Relaxed structures: PtCuO2

Films of PtCuO2 with (110) faces were cut to different thicknesses. Each has the bulk's composition, and bare surfaces. Indices refer to the conventional cell of the ordered crystal (Pmna). On the tetragonal axes of the simpler crystal in which Cu and Pt aren't told apart, (110) is of the type {112}. The in-plane lattice was held at the bulk's, and all atoms relaxed.

PtCuO2 (Pmna), relaxed in PBEsol (VASP):
{"group": "Pmna", "cell": {"a": 5.226, "b": 4.224, "c": 4.238}, "sites": [["Cu", "2b", 0, 0, 0.5], ["O", "4g", 0.25, 0.2381, 0.75], ["Pt", "2d", 0, 0.5, 0]]}

The (110) surface of PtCuO2 (Pmna), 4.9 Å film, relaxed in PBEsol (VASP):
12
Lattice="6.7192 0 0 0 4.2375 0 0 0 16.3631" pbc="T T F"
Pt 5.358 0.039 6.627
O 0.416 0.864 6.597
O 3.655 3.231 6.643
Cu 1.984 4.017 6.744
O 2.429 1.165 8.19
Pt 0.705 2.119 8.182
Cu 4.064 2.119 8.182
O 5.699 3.072 8.173
Cu 6.144 0.221 9.62
O 4.473 1.007 9.72
Pt 2.771 4.198 9.736
O 0.993 3.373 9.766

The (110) surface of PtCuO2 (Pmna), 6.6 Å film, relaxed in PBEsol (VASP):
16
Lattice="6.7192 0 0 0 4.2375 0 0 0 18.0056" pbc="T T F"
O 0.382 0.907 6.577
O 3.635 3.317 6.616
Pt 5.322 0.102 6.671
Cu 1.947 4.047 6.757
Pt 0.711 2.136 8.138
Cu 4.042 2.143 8.107
O 2.419 1.135 8.205
O 5.716 3.163 8.253
O 4.444 1.044 9.752
O 1.022 3.253 9.801
Pt 2.731 0.018 9.868
Cu 6.119 0.025 9.898
Cu 1.494 1.928 11.248
Pt 4.838 2.221 11.334
O 6.525 1.198 11.39
O 3.059 3.026 11.428

The (110) surface of PtCuO2 (Pmna), 8.2 Å film, relaxed in PBEsol (VASP):
20
Lattice="6.7192 0 0 0 4.2375 0 0 0 19.648" pbc="T T F"
O 0.395 0.854 6.572
O 3.647 3.248 6.629
Pt 5.341 0.038 6.665
Cu 1.96 3.989 6.747
O 2.424 1.086 8.173
Pt 0.706 2.064 8.157
Cu 4.025 2.13 8.163
O 5.714 3.097 8.244
Pt 2.737 0 9.824
Cu 6.096 0 9.824
O 4.448 1.066 9.804
O 1.025 3.172 9.844
O 6.478 1.14 11.404
Cu 1.448 2.107 11.485
Pt 4.768 2.174 11.491
O 3.049 3.151 11.475
Cu 3.513 0.249 12.901
O 1.826 0.989 13.019
Pt 0.132 4.199 12.983
O 5.079 3.384 13.076

The (110) surface of PtCuO2 (Pmna), 9.9 Å film, relaxed in PBEsol (VASP):
24
Lattice="6.7192 0 0 0 4.2375 0 0 0 21.2905" pbc="T T F"
O 0.392 0.895 6.577
O 3.644 3.288 6.63
Pt 5.336 0.082 6.669
Cu 1.954 4.024 6.752
O 2.424 1.122 8.178
Pt 0.71 2.109 8.154
Cu 4.026 2.164 8.15
O 5.715 3.141 8.248
O 4.447 1.098 9.774
O 1.025 3.212 9.843
Pt 2.725 0.058 9.851
Cu 6.077 4.231 9.862
O 6.48 1.093 11.447
Cu 1.428 2.113 11.428
Pt 4.78 2.177 11.44
O 3.058 3.217 11.516
O 1.79 1.023 13.042
Cu 3.479 0.046 13.14
O 5.081 3.241 13.112
Pt 0.076 4.227 13.137
Cu 5.552 1.905 14.538
Pt 2.169 2.201 14.621
O 3.861 1.17 14.66
O 0.394 3.014 14.713
